Pb4SnSe4Te (R3m)

The starting structure is that of Pb4SnS4Te (R3m), with S replaced by Se.

Method
PBEsol: plane-wave DFT (Quantum ESPRESSO), gave the structure
PET-OMat-S: machine-learned potential, relaxed for itself
PBE: plane-wave DFT (VASP), at the PBEsol geometry

Computing times, on virtual CPUs of a shared server
Method | k-points | One run
PBEsol (Quantum ESPRESSO) | 7×7×7 | 6.8 min on 16 CPUs
PBE (VASP) | 7×7×7 | not given
PET-OMat-S | n/a | under 1 s on 1 CPU
One run is the wall time to compute the 10-atom cell from scratch, at fixed geometry with those k-points, plus any analysis of its bands, orbitals and charges, which differs between methods.

Spin-orbit coupling is left out of the properties listed below, though the crystal holds Pb and Te.

Structure
The crystal is trigonal, R3m (No. 160, hexagonal axes), with a = 4.337 Å, c = 53.093 Å. Its sites are Se 3a (0, 0, 0.7018), 3a (0, 0, 0.1010), 3a (0, 0, 0.5001), 3a (0, 0, 0.8993); Sn 3a (0, 0, 0.5963); Te 3a (0, 0, 0.2983); Pb 3a (0, 0, 0.0022), 3a (0, 0, 0.4013), 3a (0, 0, 0.8003), 3a (0, 0, 0.1993). Sn has 3 Se at 2.98 and 3 Te at 3.13 Å.

Properties
Method | Band gap (eV) | Formation energy (eV/atom) | Volume per atom (Å³) | Bulk modulus (GPa)
PBEsol | 0.09 | −0.486 | 28.83 | n/a
PET-OMat-S | n/a | −0.509 | 30.64 | 39
PBE | 0.17 | n/a | n/a | n/a

The PBEsol gap is so narrow that the bands may be crossed or inverted.

Stability
At 0 K, PET-OMat-S finds no imaginary vibration in a supercell of 40 atoms.